Relaxed structures from a DFT study of interstitial Al in GeTe (R3m)

They can include metastable forms and reference structures, such as a clean host or a free molecule. Learned potentials proposed many of the starting structures, and made any amorphous part.

A periodic cell (AlGe25Te25, charge +2, net moment 1 μB), relaxed in HSE06:
51
Lattice="0 0 -10.8076 10.4285 6.0209 -3.6025 0 -12.0418 -3.6025" pbc="T T T"
Te 10.427 -3.642 -16.549
Ge 2.076 -8.468 -14.403
Ge 8.308 -4.85 -14.445
Ge 10.417 -1.244 -14.42
Ge 8.317 2.166 -14.39
Te 4.16 -2.413 -12.95
Te 6.227 -6.051 -12.937
Te 2.078 -6.041 -12.946
Te 8.355 -2.417 -12.916
Te 6.24 1.166 -12.92
Te 8.235 4.73 -12.681
Ge 4.153 -7.212 -10.894
Ge 6.145 -3.655 -10.908
Ge 2.029 -3.629 -10.885
Ge 8.319 -0.106 -10.86
Ge 6.243 3.578 -10.887
Ge 4.158 -0.026 -10.799
Ge 10.401 3.561 -10.844
Te 8.362 -4.784 -9.462
Te 2.102 -8.448 -9.331
Te 0.029 -4.842 -9.319
Te 4.167 -4.837 -9.338
Te 2.079 -1.227 -9.345
Te 6.26 -1.238 -9.342
Te 4.136 2.365 -9.253
Te 8.324 2.361 -9.334
Ge 8.463 4.86 -7.664
Ge 0.101 -9.659 -7.35
Ge 8.323 -2.489 -7.282
Ge 6.283 1.147 -7.29
Ge 10.36 1.092 -7.305
Ge 2.216 1.255 -7.339
Ge 2.047 -6.055 -7.216
Ge 6.054 -5.957 -7.183
Ge 4.152 -2.439 -7.217
Te 0.011 -7.267 -5.746
Te 4.15 -7.259 -5.717
Te 2.103 -3.63 -5.712
Te 6.272 -3.61 -5.716
Te 0.017 -0.016 -5.735
Te 4.184 -0.014 -5.733
Te 8.348 -0.035 -5.737
Te 6.238 3.581 -5.737
Al 8.426 4.843 -4.565
Ge 4.087 -4.821 -3.657
Ge 2.138 -1.143 -3.749
Ge 4.263 2.434 -3.724
Ge 6.229 -1.256 -3.615
Te 0.059 -2.444 -2.256
Te 2.092 1.18 -2.115
Ge 0.27 0.133 -0.149

A periodic cell (AlGe25Te25, charge +1), relaxed in HSE06:
51
Lattice="0 0 -10.8076 10.4285 6.0209 -3.6025 0 -12.0418 -3.6025" pbc="T T T"
Ge 2.158 -8.453 -14.409
Ge 4.178 -4.856 -14.406
Ge 8.344 -4.908 -14.38
Ge 6.265 -1.223 -14.395
Te 0.062 -9.668 -12.98
Te 6.27 -6.075 -12.901
Te 4.152 -2.424 -12.901
Te 8.376 -2.402 -12.945
Te 6.293 1.232 -12.945
Te 8.41 4.798 -12.889
Te 2.051 -6.066 -12.817
Ge 8.475 0.019 -11.121
Ge 6.411 -3.585 -11.032
Ge 0.113 -7.169 -10.923
Ge 2.186 -3.627 -10.861
Ge 4.068 0.063 -10.928
Ge 4.209 -7.189 -10.811
Ge 0.09 -0.119 -10.822
Ge 6.29 3.561 -10.831
Te 6.362 -1.07 -9.802
Te 0.07 -4.787 -9.375
Te 8.388 -4.842 -9.436
Te 2.108 -8.407 -9.308
Te 6.3 -8.378 -9.303
Te 4.255 -4.767 -9.287
Te 2.163 -1.199 -9.306
Te 4.197 2.422 -9.308
Te 8.369 2.362 -9.331
Al 9.054 -2.785 -7.819
Ge 0.07 -9.654 -7.36
Ge 2.346 -5.92 -7.408
Ge 8.411 4.617 -7.331
Ge 0.016 -2.474 -7.18
Ge 6.92 -1.729 -7.2
Ge 2.147 1.147 -7.188
Ge 6.285 -6.051 -7.129
Ge 6.209 1.259 -7.119
Ge 4.344 -2.397 -6.994
Te 2.088 -10.813 -5.772
Te 0.028 -7.198 -5.806
Te 4.204 -7.214 -5.73
Te 0.041 -0.027 -5.698
Te 2.053 -3.669 -5.627
Te 4.146 0.038 -5.59
Te 8.33 0.077 -5.645
Te 6.129 -3.808 -5.362
Ge 0.099 -4.857 -3.664
Ge 8.35 2.415 -3.658
Ge 2.084 -1.261 -3.631
Ge 4.179 2.41 -3.627
Te 0.021 -2.467 -2.107

A periodic cell (AlGe25Te25, net moment 1 μB), relaxed in HSE06:
51
Lattice="0 0 -10.8076 10.4285 6.0209 -3.6025 0 -12.0418 -3.6025" pbc="T T T"
Te 10.398 -3.703 -16.563
Ge 10.401 -1.353 -14.494
Al 8.347 1.895 -14.435
Ge 8.29 -4.833 -14.34
Te 2.084 -6.047 -12.974
Te 4.232 -2.421 -12.932
Te 6.265 1.188 -12.918
Te 6.258 -6.051 -12.823
Te 8.391 -2.33 -12.847
Te 8.332 4.743 -12.088
Ge 4.083 -7.314 -10.952
Ge 2.048 -3.652 -10.899
Ge 6.19 -3.703 -10.914
Ge 4.08 -0.103 -10.806
Ge 8.292 -0.084 -10.832
Ge 6.223 3.484 -10.792
Ge 10.409 3.459 -10.77
Te 6.152 -8.454 -9.503
Te 4.173 -4.835 -9.373
Te 8.427 -4.757 -9.395
Te 2.092 -8.443 -9.316
Te 0.054 -4.81 -9.336
Te 2.017 -1.24 -9.347
Te 6.255 -1.221 -9.337
Te 4.062 2.32 -9.198
Te 8.325 2.352 -9.225
Ge 6.152 -6.137 -7.396
Ge 6.163 1.121 -7.359
Ge 8.327 4.761 -7.356
Ge 0.048 -9.685 -7.338
Ge 8.325 -2.605 -7.336
Ge 4.168 -2.531 -7.253
Ge 2.099 1.126 -7.275
Ge 10.417 1.118 -7.287
Ge 2.124 -6.146 -7.203
Te 4.249 -7.297 -5.739
Te 0.055 -7.224 -5.698
Te 6.338 -3.686 -5.74
Te 4.204 -0.036 -5.738
Te 8.36 0.088 -5.693
Te 2.254 -3.676 -5.612
Te 0.049 -0.008 -5.628
Ge 2.157 -1.25 -3.806
Ge 8.374 4.394 -3.826
Ge 4.139 -4.909 -3.671
Ge 4.182 2.314 -3.743
Ge 2 -8.541 -3.638
Ge 6.253 -1.317 -3.642
Te 0.171 -2.392 -2.284
Te 2.159 1.199 -2.185
Ge 0.044 -0.107 -0.389

A periodic cell (AlGe25Te25, charge -1), relaxed in HSE06:
51
Lattice="0 0 -10.8076 10.4285 6.0209 -3.6025 0 -12.0418 -3.6025" pbc="T T T"
Te 10.396 -3.686 -16.553
Ge 10.389 -1.374 -14.52
Al 8.354 1.936 -14.429
Ge 8.283 -4.809 -14.329
Te 2.074 -6.042 -12.991
Te 4.228 -2.413 -12.932
Te 6.277 1.198 -12.907
Te 6.271 -6.038 -12.801
Te 8.38 -2.309 -12.846
Te 8.41 4.739 -11.973
Ge 4.075 -7.325 -10.97
Ge 2.043 -3.651 -10.896
Ge 6.156 -3.706 -10.93
Ge 4.071 -0.112 -10.807
Ge 8.274 -0.073 -10.844
Ge 6.22 3.475 -10.807
Te 6.128 -8.439 -9.513
Te 4.109 -4.81 -9.422
Te 8.415 -4.738 -9.387
Te 2.093 -8.428 -9.297
Te 0.041 -4.808 -9.33
Te 2.017 -1.24 -9.322
Te 6.245 -1.206 -9.335
Te 4.06 2.332 -9.201
Te 8.298 2.339 -9.206
Ge 6.212 -6.217 -7.537
Ge 6.157 1.114 -7.396
Ge 0.058 -9.694 -7.34
Ge 8.331 -2.613 -7.328
Ge 2.096 1.117 -7.27
Ge 10.425 1.111 -7.294
Ge 8.317 4.762 -7.349
Ge 2.154 -6.153 -7.2
Ge 0 -2.631 -7.159
Ge 4.195 -2.554 -7.247
Te 4.281 -7.292 -5.762
Te 0.062 -7.207 -5.687
Te 6.361 -3.697 -5.733
Te 4.205 -0.034 -5.744
Te 8.37 0.115 -5.674
Te 2.329 -3.669 -5.573
Te 0.069 0.016 -5.605
Ge 2.146 -1.24 -3.817
Ge 4.162 2.302 -3.762
Ge 1.986 -8.539 -3.668
Ge 4.147 -4.933 -3.701
Ge 6.243 -1.321 -3.659
Ge 8.335 4.425 -3.689
Te 0.153 -2.362 -2.3
Te 2.16 1.215 -2.194
Ge 0.004 -0.188 -0.408

A periodic cell (AlGe25Te25, charge -2, net moment 1 μB), relaxed in HSE06:
51
Lattice="0 0 -10.8076 10.4285 6.0209 -3.6025 0 -12.0418 -3.6025" pbc="T T T"
Te 10.408 -3.613 -16.496
Ge 10.413 -1.378 -14.654
Ge 8.242 -4.757 -14.353
Al 8.36 1.897 -14.382
Te 2.064 -6.02 -12.917
Te 4.211 -2.402 -12.859
Te 4.082 -9.675 -12.771
Te 6.268 -5.975 -12.766
Te 8.357 -2.296 -12.792
Te 6.284 1.241 -12.835
Te 8.437 4.775 -11.936
Ge 4.066 -7.343 -10.994
Ge 6.152 -3.69 -11.01
Ge 2.075 -3.706 -10.94
Ge 8.274 -0.109 -10.905
Ge 4.081 -0.17 -10.832
Ge 6.235 3.452 -10.84
Te 6.131 -8.399 -9.502
Te 4.083 -4.791 -9.359
Te 2.099 -8.4 -9.26
Te 8.423 -4.718 -9.339
Te 2.04 -1.225 -9.264
Te 6.252 -1.186 -9.272
Te 0.086 -11.973 -9.171
Te 0.034 -4.786 -9.245
Te 8.302 2.356 -9.163
Ge 6.248 -6.268 -7.591
Ge 0.058 -9.721 -7.375
Ge 8.363 -2.613 -7.42
Ge 6.143 1.082 -7.43
Ge 8.305 4.726 -7.425
Ge 2.173 -6.186 -7.304
Ge 4.157 -2.577 -7.316
Ge 2.11 1.086 -7.323
Ge 0.002 -2.688 -7.202
Te 2.167 -10.788 -5.753
Te 4.277 -7.244 -5.722
Te 4.214 -0.003 -5.71
Te 0.038 -7.196 -5.613
Te 6.34 -3.643 -5.624
Te 8.359 0.107 -5.607
Te 2.316 -3.649 -5.53
Ge 10.387 5.763 -4.078
Ge 2.131 -1.257 -3.851
Ge 4.181 -4.927 -3.838
Ge 4.133 2.286 -3.787
Ge 1.987 -8.527 -3.713
Ge 0.002 -5.008 -3.721
Ge 6.239 -1.39 -3.716
Ge 8.325 4.379 -3.644
Te 0.152 -2.338 -2.298

A periodic cell (AlGe25Te25, charge -3), relaxed in HSE06:
51
Lattice="0 0 -10.8076 10.4285 6.0209 -3.6025 0 -12.0418 -3.6025" pbc="T T T"
Te 10.352 -3.681 -16.397
Ge 8.377 -4.729 -14.572
Ge 10.406 -1.102 -14.584
Te 1.957 -6.136 -12.866
Te 6.209 -6.125 -12.869
Te 4.167 -2.372 -12.898
Te 8.381 -2.412 -12.872
Te 6.232 1.178 -12.794
Te 10.418 1.195 -12.828
Te 8.443 4.764 -12.703
Ge 2.054 -3.335 -11.187
Ge 4.235 -7.413 -11.128
Ge 6.272 -3.493 -11.143
Ge 8.406 0.197 -11.107
Ge 4.233 0.084 -11.011
Ge 10.374 3.734 -10.955
Ge 2.092 -10.7 -10.873
Ge 8.306 -7.124 -10.905
Ge 6.346 3.638 -10.927
Te 4.046 -4.835 -10.101
Te 6.19 -1.28 -9.261
Te 4.182 2.315 -9.303
Te 2.057 -8.476 -9.177
Te 6.154 -8.455 -9.222
Te 8.239 -4.843 -9.188
Te 2.025 -1.263 -9.229
Te 8.28 2.365 -9.209
Te 10.306 -1.295 -9.085
Al 4.128 -1.897 -7.667
Ge 4.17 -4.383 -7.588
Ge 10.306 -5.882 -7.391
Ge 6.256 1.358 -7.375
Ge 0.035 -9.572 -7.318
Ge 4.11 -9.5 -7.325
Ge 8.402 -2.305 -7.313
Ge 10.396 1.257 -7.299
Ge 6.218 -5.775 -7.176
Ge 2.147 -5.79 -7.075
Te 4.116 -0.107 -5.657
Te 10.203 3.623 -5.699
Te 0.025 -0.015 -5.57
Te 4.054 -7.345 -5.517
Te 8.261 -0.034 -5.544
Te 1.907 -3.703 -5.319
Te 6.34 -3.676 -5.319
Ge 2.031 -8.385 -3.778
Ge 2.047 -1.021 -3.828
Ge 4.198 -4.741 -3.695
Ge 6.37 -1.094 -3.722
Ge 8.419 2.551 -3.735
Te 2.006 1.149 -2.011

A periodic cell (AlGe25Te25, charge +3), relaxed in DD-RSH-CAM:
51
Lattice="0 0 -10.8076 10.4285 6.0209 -3.6025 0 -12.0418 -3.6025" pbc="T T T"
Ge 8.321 -4.819 -14.456
Ge 8.346 2.118 -14.457
Ge 10.415 -1.23 -14.418
Te 6.251 -6.025 -12.956
Te 0.04 -9.594 -12.887
Te 2.074 -6.013 -12.936
Te 4.164 -2.414 -12.921
Te 8.375 -2.408 -12.887
Te 6.269 1.18 -12.926
Te 8.43 4.847 -12.831
Ge 4.079 -7.187 -10.932
Ge 6.137 -3.681 -10.928
Ge 2.019 -3.615 -10.883
Ge 8.309 -0.139 -10.889
Ge 6.189 3.548 -10.882
Ge 4.175 -0.044 -10.835
Ge 0.21 0.102 -10.77
Te 8.348 -4.764 -9.386
Te 8.357 2.37 -9.354
Te 2.113 -8.424 -9.316
Te 0.04 -4.815 -9.296
Te 4.168 -4.833 -9.323
Te 6.285 -1.255 -9.331
Te 2.157 -1.223 -9.286
Te 4.182 2.395 -9.319
Ge 8.293 4.763 -7.682
Ge 0.083 -9.692 -7.314
Ge 0.004 -2.464 -7.252
Ge 8.331 -2.514 -7.284
Ge 6.266 1.076 -7.329
Ge 10.332 1.097 -7.328
Ge 2.126 1.205 -7.258
Ge 2.037 -6.064 -7.22
Ge 6.038 -5.915 -7.236
Ge 4.164 -2.449 -7.215
Te 6.238 3.584 -5.855
Te 0.009 -7.265 -5.719
Te 4.173 -7.242 -5.716
Te 2.12 -3.617 -5.684
Te 6.3 -3.61 -5.689
Te 0.043 -0.002 -5.71
Te 4.21 -0.014 -5.718
Te 8.35 -0.035 -5.722
Al 8.358 4.786 -4.696
Ge 4.053 -4.812 -3.686
Ge 2.108 -1.138 -3.718
Ge 4.186 2.39 -3.679
Ge 2.068 -8.444 -3.631
Ge 6.215 -1.261 -3.616
Te 0.079 -2.467 -2.189
Te 2.143 1.212 -2.108

A periodic cell (AlGe25Te25, charge +2, net moment 1 μB), relaxed in DD-RSH-CAM:
51
Lattice="0 0 -10.8076 10.4285 6.0209 -3.6025 0 -12.0418 -3.6025" pbc="T T T"
Te 10.425 -3.64 -16.528
Ge 8.308 -4.849 -14.461
Ge 10.418 -1.242 -14.435
Ge 8.314 2.169 -14.404
Te 6.224 -6.051 -12.922
Te 2.078 -6.04 -12.933
Te 4.156 -2.412 -12.936
Te 8.357 -2.418 -12.903
Te 6.236 1.166 -12.902
Te 8.25 4.739 -12.666
Ge 4.152 -7.213 -10.913
Ge 6.145 -3.655 -10.924
Ge 2.028 -3.628 -10.897
Ge 8.318 -0.105 -10.875
Ge 6.241 3.577 -10.903
Ge 10.403 3.561 -10.86
Ge 4.156 -0.028 -10.814
Te 8.359 -4.772 -9.448
Te 2.103 -8.449 -9.317
Te 0.03 -4.84 -9.303
Te 4.165 -4.837 -9.325
Te 2.079 -1.23 -9.324
Te 6.261 -1.239 -9.33
Te 8.322 2.36 -9.319
Te 4.145 2.37 -9.246
Ge 8.46 4.859 -7.663
Ge 0.1 -9.659 -7.366
Ge 2.214 1.254 -7.355
Ge 8.323 -2.49 -7.294
Ge 6.282 1.145 -7.309
Ge 10.36 1.092 -7.321
Ge 2.048 -6.058 -7.23
Ge 6.055 -5.961 -7.196
Ge 4.155 -2.439 -7.231
Te 0.009 -7.271 -5.732
Te 4.148 -7.263 -5.699
Te 2.103 -3.628 -5.699
Te 6.274 -3.61 -5.7
Te 0.025 -0.011 -5.726
Te 4.183 -0.013 -5.718
Te 8.347 -0.036 -5.724
Te 6.229 3.575 -5.73
Al 8.424 4.841 -4.564
Ge 2.138 -1.145 -3.765
Ge 4.088 -4.823 -3.672
Ge 4.265 2.435 -3.738
Ge 2.073 -8.469 -3.61
Ge 6.227 -1.255 -3.629
Te 0.068 -2.452 -2.243
Te 2.097 1.183 -2.1
Ge 0.267 0.131 -0.153

A periodic cell (AlGe25Te25, charge +1), relaxed in DD-RSH-CAM:
51
Lattice="0 0 -10.8076 10.4285 6.0209 -3.6025 0 -12.0418 -3.6025" pbc="T T T"
Ge 2.151 -8.456 -14.422
Ge 4.175 -4.862 -14.417
Ge 8.343 -4.91 -14.394
Ge 6.264 -1.223 -14.407
Te 0.053 -9.665 -12.956
Te 6.268 -6.078 -12.887
Te 4.15 -2.427 -12.885
Te 8.383 -2.401 -12.936
Te 6.294 1.231 -12.93
Te 8.41 4.799 -12.874
Te 2.055 -6.062 -12.805
Ge 8.482 0.021 -11.137
Ge 6.414 -3.589 -11.045
Ge 0.115 -7.171 -10.936
Ge 2.187 -3.626 -10.878
Ge 4.062 0.066 -10.941
Ge 4.21 -7.188 -10.828
Ge 0.092 -0.116 -10.833
Ge 6.29 3.559 -10.847
Te 6.361 -1.063 -9.802
Te 8.383 -4.855 -9.419
Te 0.073 -4.787 -9.361
Te 2.107 -8.409 -9.291
Te 6.3 -8.377 -9.29
Te 4.264 -4.761 -9.274
Te 2.164 -1.2 -9.288
Te 4.197 2.423 -9.293
Te 8.369 2.354 -9.319
Al 9.057 -2.783 -7.815
Ge 0.064 -9.649 -7.37
Ge 2.34 -5.923 -7.427
Ge 8.412 4.623 -7.346
Ge 0.016 -2.477 -7.195
Ge 6.911 -1.725 -7.205
Ge 2.148 1.149 -7.208
Ge 6.283 -6.051 -7.145
Ge 6.213 1.256 -7.138
Ge 4.336 -2.403 -7.011
Te 2.083 -10.81 -5.76
Te 0.043 -7.188 -5.795
Te 4.198 -7.214 -5.714
Te 0.043 -0.028 -5.687
Te 2.056 -3.67 -5.611
Te 4.145 0.034 -5.58
Te 8.335 0.073 -5.62
Te 6.134 -3.803 -5.351
Ge 0.097 -4.858 -3.679
Ge 8.352 2.416 -3.671
Ge 2.082 -1.262 -3.644
Ge 4.179 2.411 -3.639
Te 0.02 -2.467 -2.09

A periodic cell (AlGe25Te25, net moment 1 μB), relaxed in DD-RSH-CAM:
51
Lattice="0 0 -10.8076 10.4285 6.0209 -3.6025 0 -12.0418 -3.6025" pbc="T T T"
Te 10.397 -3.703 -16.547
Ge 10.399 -1.351 -14.512
Ge 8.287 -4.825 -14.351
Al 8.347 1.89 -14.435
Te 2.085 -6.048 -12.96
Te 4.231 -2.42 -12.916
Te 6.264 1.19 -12.898
Te 6.254 -6.054 -12.808
Te 8.391 -2.333 -12.836
Te 8.336 4.749 -12.097
Ge 4.083 -7.312 -10.961
Ge 2.045 -3.653 -10.914
Ge 6.19 -3.703 -10.927
Ge 4.08 -0.107 -10.821
Ge 8.29 -0.082 -10.846
Ge 6.217 3.483 -10.804
Ge 10.417 3.451 -10.78
Te 6.15 -8.46 -9.488
Te 4.169 -4.836 -9.36
Te 8.428 -4.756 -9.382
Te 2.091 -8.442 -9.3
Te 0.054 -4.812 -9.318
Te 2.016 -1.24 -9.327
Te 6.255 -1.223 -9.325
Te 4.07 2.323 -9.187
Te 8.322 2.348 -9.21
Ge 0.05 -9.683 -7.352
Ge 6.149 -6.131 -7.402
Ge 6.168 1.114 -7.372
Ge 8.33 4.762 -7.366
Ge 8.325 -2.594 -7.35
Ge 4.166 -2.528 -7.271
Ge 2.099 1.126 -7.292
Ge 10.414 1.114 -7.301
Ge 2.123 -6.147 -7.219
Te 4.246 -7.3 -5.721
Te 0.053 -7.226 -5.685
Te 6.337 -3.679 -5.725
Te 4.205 -0.038 -5.725
Te 8.358 0.07 -5.684
Te 2.25 -3.673 -5.599
Te 0.053 -0.006 -5.616
Ge 2.161 -1.246 -3.819
Ge 4.183 2.314 -3.76
Ge 8.373 4.396 -3.846
Ge 1.999 -8.54 -3.654
Ge 4.143 -4.913 -3.686
Ge 6.253 -1.314 -3.658
Te 0.176 -2.395 -2.271
Te 2.162 1.202 -2.169
Ge 0.051 -0.097 -0.392

A periodic cell (AlGe25Te25, charge -1), relaxed in DD-RSH-CAM:
51
Lattice="0 0 -10.8076 10.4285 6.0209 -3.6025 0 -12.0418 -3.6025" pbc="T T T"
Te 10.396 -3.687 -16.539
Ge 10.389 -1.373 -14.538
Al 8.354 1.928 -14.431
Ge 8.279 -4.797 -14.341
Te 2.076 -6.044 -12.976
Te 4.226 -2.413 -12.915
Te 6.276 1.197 -12.889
Te 6.268 -6.043 -12.787
Te 8.38 -2.312 -12.836
Te 8.41 4.748 -11.99
Ge 4.076 -7.324 -10.978
Ge 2.04 -3.653 -10.91
Ge 6.158 -3.706 -10.94
Ge 8.273 -0.072 -10.859
Ge 4.07 -0.115 -10.821
Ge 6.214 3.471 -10.818
Te 6.126 -8.447 -9.493
Te 4.107 -4.814 -9.409
Te 8.417 -4.737 -9.372
Te 2.092 -8.428 -9.281
Te 0.04 -4.813 -9.314
Te 2.016 -1.242 -9.302
Te 6.244 -1.207 -9.324
Te 4.068 2.335 -9.192
Te 8.296 2.335 -9.191
Ge 6.205 -6.203 -7.535
Ge 0.059 -9.689 -7.354
Ge 6.163 1.108 -7.408
Ge 8.32 4.76 -7.357
Ge 4.191 -2.551 -7.268
Ge 8.331 -2.6 -7.343
Ge 2.096 1.117 -7.288
Ge 10.423 1.108 -7.308
Ge 2.15 -6.154 -7.216
Ge 0.01 -2.64 -7.166
Te 4.277 -7.293 -5.742
Te 0.059 -7.209 -5.675
Te 6.357 -3.69 -5.718
Te 4.205 -0.037 -5.732
Te 8.368 0.095 -5.666
Te 2.322 -3.665 -5.564
Te 0.069 0.016 -5.594
Ge 2.151 -1.236 -3.826
Ge 4.163 2.301 -3.779
Ge 1.987 -8.538 -3.685
Ge 4.154 -4.937 -3.713
Ge 6.242 -1.318 -3.674
Ge 8.338 4.426 -3.709
Te 0.159 -2.368 -2.286
Te 2.161 1.219 -2.179
Ge 0.017 -0.172 -0.408

A periodic cell (AlGe25Te25, charge -2, net moment 1 μB), relaxed in DD-RSH-CAM:
51
Lattice="0 0 -10.8076 10.4285 6.0209 -3.6025 0 -12.0418 -3.6025" pbc="T T T"
Te 10.407 -3.636 -16.495
Ge 10.412 -1.375 -14.659
Ge 8.25 -4.734 -14.386
Al 8.353 1.901 -14.381
Te 2.067 -6.034 -12.901
Te 4.084 -9.679 -12.767
Te 6.264 -5.994 -12.759
Te 4.204 -2.402 -12.843
Te 8.35 -2.309 -12.787
Te 6.272 1.228 -12.824
Te 8.435 4.782 -11.951
Ge 4.082 -7.331 -10.995
Ge 2.079 -3.707 -10.972
Ge 6.164 -3.686 -11.005
Ge 8.276 -0.092 -10.921
Ge 4.074 -0.166 -10.85
Ge 6.222 3.458 -10.844
Te 6.134 -8.418 -9.477
Te 4.081 -4.8 -9.344
Te 8.413 -4.737 -9.326
Te 6.246 -1.196 -9.267
Te 0.073 -11.984 -9.166
Te 2.096 -8.406 -9.246
Te 0.037 -4.807 -9.241
Te 2.03 -1.238 -9.247
Te 8.303 2.335 -9.147
Ge 6.24 -6.235 -7.571
Ge 0.053 -9.706 -7.38
Ge 8.366 -2.585 -7.426
Ge 6.152 1.088 -7.435
Ge 8.32 4.729 -7.422
Ge 2.174 -6.171 -7.318
Ge 4.146 -2.56 -7.343
Ge 2.098 1.088 -7.341
Ge 0.019 -2.699 -7.203
Te 2.169 -10.788 -5.748
Te 4.265 -7.257 -5.687
Te 4.208 -0.015 -5.701
Te 0.039 -7.201 -5.611
Te 6.332 -3.642 -5.628
Te 8.352 0.081 -5.597
Te 2.301 -3.653 -5.526
Ge 10.416 5.801 -4.061
Ge 2.135 -1.251 -3.852
Ge 4.2 -4.936 -3.824
Ge 4.14 2.292 -3.822
Ge 2.005 -8.523 -3.748
Ge 0.002 -4.985 -3.731
Ge 6.237 -1.368 -3.735
Ge 8.334 4.393 -3.66
Te 0.154 -2.355 -2.278

A periodic cell (AlGe25Te25, charge -3), relaxed in DD-RSH-CAM:
51
Lattice="0 0 -10.8076 10.4285 6.0209 -3.6025 0 -12.0418 -3.6025" pbc="T T T"
Te 10.37 -3.673 -16.39
Ge 8.383 -4.743 -14.58
Ge 10.41 -1.11 -14.596
Te 1.965 -6.128 -12.86
Te 6.217 -6.112 -12.87
Te 4.168 -2.354 -12.898
Te 8.384 -2.404 -12.859
Te 6.235 1.181 -12.786
Te 8.432 4.773 -12.7
Ge 2.036 -3.334 -11.188
Ge 4.228 -7.417 -11.134
Ge 6.277 -3.499 -11.147
Ge 8.408 0.181 -11.111
Ge 4.226 0.074 -11.021
Ge 10.38 3.717 -10.957
Ge 2.087 -10.698 -10.883
Ge 8.299 -7.125 -10.924
Ge 6.332 3.631 -10.945
Te 4.039 -4.843 -10.091
Te 4.178 2.312 -9.289
Te 2.062 -8.46 -9.162
Te 6.16 -8.444 -9.201
Te 0.004 -4.817 -9.209
Te 8.239 -4.833 -9.182
Te 6.207 -1.263 -9.243
Te 2.018 -1.246 -9.212
Te 8.284 2.372 -9.198
Te 10.314 -1.286 -9.082
Al 4.135 -1.901 -7.657
Ge 4.169 -4.391 -7.572
Ge 10.306 -5.892 -7.399
Ge 6.257 1.345 -7.378
Ge 0.03 -9.575 -7.335
Ge 4.116 -9.505 -7.331
Ge 8.389 -2.312 -7.315
Ge 10.384 1.251 -7.31
Ge 6.235 -5.8 -7.198
Ge 2.126 -5.808 -7.092
Te 10.204 3.632 -5.695
Te 4.122 -0.099 -5.643
Te 0.016 -0.01 -5.561
Te 4.068 -7.334 -5.513
Te 8.273 -0.019 -5.535
Te 1.908 -3.688 -5.33
Te 6.339 -3.66 -5.328
Ge 2.037 -8.398 -3.786
Ge 2.049 -1.037 -3.825
Ge 4.189 -4.745 -3.706
Ge 6.357 -1.1 -3.736
Ge 8.399 2.54 -3.75
Te 2.009 1.147 -1.999

A periodic cell (AlGe25Te25, charge +3), relaxed in HSE06:
51
Lattice="0 0 -10.8076 10.4285 6.0209 -3.6025 0 -12.0418 -3.6025" pbc="T T T"
Te 8.365 -7.18 -16.513
Ge 0.283 -11.863 -14.455
Ge 2.094 -8.408 -14.401
Ge 6.214 -8.446 -14.448
Ge 8.318 -4.781 -14.438
Ge 6.246 -1.235 -14.405
Ge 8.35 2.164 -14.423
Te 6.247 -5.997 -12.958
Te 0.04 -9.582 -12.915
Te 4.181 -9.62 -12.91
Te 2.086 -5.987 -12.944
Te 4.169 -2.375 -12.943
Te 8.381 -2.377 -12.905
Te 6.28 1.209 -12.935
Ge 4.156 -7.151 -10.87
Ge 2.056 -3.595 -10.86
Ge 6.149 -3.629 -10.903
Ge 8.331 -0.117 -10.865
Ge 0.02 -7.221 -10.801
Ge 4.193 -0.015 -10.797
Te 6.242 -8.433 -9.359
Te 8.355 -4.73 -9.415
Te 8.35 2.407 -9.365
Te 0.035 -12.006 -9.348
Te 2.125 -8.393 -9.333
Te 0.044 -4.8 -9.308
Te 4.166 -4.784 -9.338
Te 2.144 -1.18 -9.313
Te 6.286 -1.217 -9.338
Ge 8.488 4.823 -7.743
Ge 0.118 -9.655 -7.289
Ge 8.341 -2.473 -7.262
Ge 10.373 1.087 -7.314
Ge 6.323 1.151 -7.279
Ge 2.227 1.286 -7.279
Ge 2.054 -6.019 -7.204
Ge 6.072 -5.902 -7.165
Ge 0.022 -2.439 -7.246
Ge 4.175 -2.397 -7.206
Te 0.013 -7.239 -5.739
Te 4.164 -7.199 -5.707
Te 2.116 -3.577 -5.713
Te 6.281 -3.563 -5.699
Te 4.218 0.031 -5.737
Te 8.369 -0.008 -5.733
Al 8.417 4.841 -4.754
Ge 4.099 -4.787 -3.65
Ge 2.165 -1.09 -3.707
Ge 4.267 2.463 -3.676
Te 0.075 -2.43 -2.27
Te 2.144 1.238 -2.106

A periodic cell (AlGe25Te25, charge +3), relaxed in DD-RSH-CAM:
51
Lattice="0 0 -10.8076 10.4285 6.0209 -3.6025 0 -12.0418 -3.6025" pbc="T T T"
Te 8.374 -7.18 -16.463
Ge 0.28 -11.866 -14.468
Ge 6.215 -8.448 -14.474
Ge 8.319 -4.783 -14.457
Ge 8.348 2.167 -14.43
Te 0.038 -9.581 -12.894
Te 4.184 -9.62 -12.901
Te 2.089 -5.987 -12.931
Te 6.249 -5.997 -12.94
Te 4.169 -2.375 -12.929
Te 8.387 -2.375 -12.894
Te 6.279 1.211 -12.92
Ge 4.158 -7.155 -10.897
Ge 2.051 -3.598 -10.874
Ge 6.15 -3.631 -10.925
Ge 8.326 -0.107 -10.878
Ge 0.016 -7.217 -10.821
Ge 4.183 -0.019 -10.814
Te 8.354 -4.722 -9.407
Te 0.045 -12.003 -9.332
Te 2.124 -8.392 -9.321
Te 6.241 -8.433 -9.343
Te 0.047 -4.796 -9.288
Te 4.174 -4.786 -9.327
Te 2.144 -1.184 -9.292
Te 6.287 -1.213 -9.324
Te 8.351 2.406 -9.346
Ge 8.479 4.837 -7.727
Ge 0.115 -9.65 -7.316
Ge 8.338 -2.471 -7.276
Ge 0.019 -2.439 -7.263
Ge 10.37 1.095 -7.333
Ge 6.318 1.153 -7.305
Ge 2.221 1.281 -7.3
Ge 2.05 -6.025 -7.223
Ge 6.07 -5.906 -7.179
Ge 4.178 -2.402 -7.226
Te 0.015 -7.238 -5.727
Te 4.167 -7.202 -5.693
Te 2.125 -3.576 -5.699
Te 6.288 -3.564 -5.682
Te 4.22 0.031 -5.724
Te 8.37 -0.002 -5.723
Al 8.424 4.842 -4.726
Ge 4.096 -4.792 -3.667
Ge 2.159 -1.097 -3.734
Ge 4.267 2.462 -3.7
Ge 2.086 -8.414 -3.61
Ge 6.24 -1.237 -3.615
Te 0.088 -2.438 -2.249
Te 2.144 1.238 -2.087
